Relaxed structures: PrTiO2S

In PrTiO2S, every Pr atom was replaced by Y, Ce, Nd or Lu. Each began in the structure of PrTiO2S, and the atoms and the lattice relaxed within its symmetry.

LuTiO2S (P4/mmm), held on the lattice of PrTiO2S, relaxed in PBE (VASP):
{"group": "P4/mmm", "cell": {"a": 3.97, "c": 4.809}, "sites": [["Lu", "1a", 0, 0, 0], ["O", "2e", 0, 0.5, 0.5], ["S", "1c", 0.5, 0.5, 0], ["Ti", "1d", 0.5, 0.5, 0.5]]}
